Relaxed structures: Mo2N

Hydrostatic pressure was applied to Mo2N. The atoms and the lattice relaxed at each pressure.

Mo2N (R-3m), relaxed in vdW-DF3-opt1 (Quantum ESPRESSO):
{"group": "R-3m", "cell": {"a": 2.88, "c": 14.857}, "sites": [["Mo", "6c", 0, 0, 0.243], ["N", "3a", 0, 0, 0]]}

Mo2N (R-3m), relaxed in AM05 (SIESTA):
{"group": "R-3m", "cell": {"a": 2.876, "c": 14.795}, "sites": [["Mo", "6c", 0, 0, 0.2432], ["N", "3a", 0, 0, 0]]}

Mo2N (R-3m), at 2 GPa, relaxed in r2SCAN (our DFT code):
{"group": "R-3m", "cell": {"a": 2.874, "c": 14.945}, "sites": [["Mo", "6c", 0, 0, 0.2428], ["N", "3a", 0, 0, 0]]}

Mo2N (R-3m), at 2 GPa, relaxed in PBEsol (our DFT code):
{"group": "R-3m", "cell": {"a": 2.868, "c": 14.755}, "sites": [["Mo", "6c", 0, 0, 0.2432], ["N", "3a", 0, 0, 0]]}

Mo2N (R-3m), at 2 GPa, relaxed in LDA (Quantum ESPRESSO):
{"group": "R-3m", "cell": {"a": 2.853, "c": 14.663}, "sites": [["Mo", "6c", 0, 0, 0.2432], ["N", "3a", 0, 0, 0]]}

Mo2N (R-3m), at 2 GPa, relaxed in HSE06 (our DFT code):
{"group": "R-3m", "cell": {"a": 2.853, "c": 14.859}, "sites": [["Mo", "6c", 0, 0, 0.2431], ["N", "3a", 0, 0, 0]]}

Mo2N (R-3m), at 2 GPa, relaxed in HISS (our DFT code):
{"group": "R-3m", "cell": {"a": 2.838, "c": 14.868}, "sites": [["Mo", "6c", 0, 0, 0.2431], ["N", "3a", 0, 0, 0]]}

Mo2N (R-3m), at 4 GPa, relaxed in r2SCAN (our DFT code):
{"group": "R-3m", "cell": {"a": 2.869, "c": 14.917}, "sites": [["Mo", "6c", 0, 0, 0.2427], ["N", "3a", 0, 0, 0]]}

Mo2N (R-3m), at 4 GPa, relaxed in PBEsol (our DFT code):
{"group": "R-3m", "cell": {"a": 2.862, "c": 14.729}, "sites": [["Mo", "6c", 0, 0, 0.2431], ["N", "3a", 0, 0, 0]]}

Mo2N (R-3m), at 4 GPa, relaxed in LDA (Quantum ESPRESSO):
{"group": "R-3m", "cell": {"a": 2.847, "c": 14.638}, "sites": [["Mo", "6c", 0, 0, 0.2431], ["N", "3a", 0, 0, 0]]}

Mo2N (R-3m), at 4 GPa, relaxed in HSE06 (our DFT code):
{"group": "R-3m", "cell": {"a": 2.848, "c": 14.833}, "sites": [["Mo", "6c", 0, 0, 0.2431], ["N", "3a", 0, 0, 0]]}

Mo2N (R-3m), at 4 GPa, relaxed in HISS (our DFT code):
{"group": "R-3m", "cell": {"a": 2.833, "c": 14.844}, "sites": [["Mo", "6c", 0, 0, 0.243], ["N", "3a", 0, 0, 0]]}

Mo2N (R-3m), at 8 GPa, relaxed in r2SCAN (our DFT code):
{"group": "R-3m", "cell": {"a": 2.857, "c": 14.863}, "sites": [["Mo", "6c", 0, 0, 0.2426], ["N", "3a", 0, 0, 0]]}

Mo2N (R-3m), at 8 GPa, relaxed in PBEsol (our DFT code):
{"group": "R-3m", "cell": {"a": 2.851, "c": 14.678}, "sites": [["Mo", "6c", 0, 0, 0.243], ["N", "3a", 0, 0, 0]]}

Mo2N (R-3m), at 8 GPa, relaxed in vdW-DF3-opt1 (Quantum ESPRESSO):
{"group": "R-3m", "cell": {"a": 2.857, "c": 14.75}, "sites": [["Mo", "6c", 0, 0, 0.2427], ["N", "3a", 0, 0, 0]]}

Mo2N (R-3m), at 8 GPa, relaxed in LDA (Quantum ESPRESSO):
{"group": "R-3m", "cell": {"a": 2.837, "c": 14.59}, "sites": [["Mo", "6c", 0, 0, 0.243], ["N", "3a", 0, 0, 0]]}

Mo2N (R-3m), at 8 GPa, relaxed in HSE06 (our DFT code):
{"group": "R-3m", "cell": {"a": 2.838, "c": 14.784}, "sites": [["Mo", "6c", 0, 0, 0.243], ["N", "3a", 0, 0, 0]]}

Mo2N (R-3m), at 8 GPa, relaxed in HISS (our DFT code):
{"group": "R-3m", "cell": {"a": 2.824, "c": 14.796}, "sites": [["Mo", "6c", 0, 0, 0.2429], ["N", "3a", 0, 0, 0]]}

Mo2N (R-3m), at 8 GPa, relaxed in AM05 (SIESTA):
{"group": "R-3m", "cell": {"a": 2.853, "c": 14.699}, "sites": [["Mo", "6c", 0, 0, 0.2429], ["N", "3a", 0, 0, 0]]}
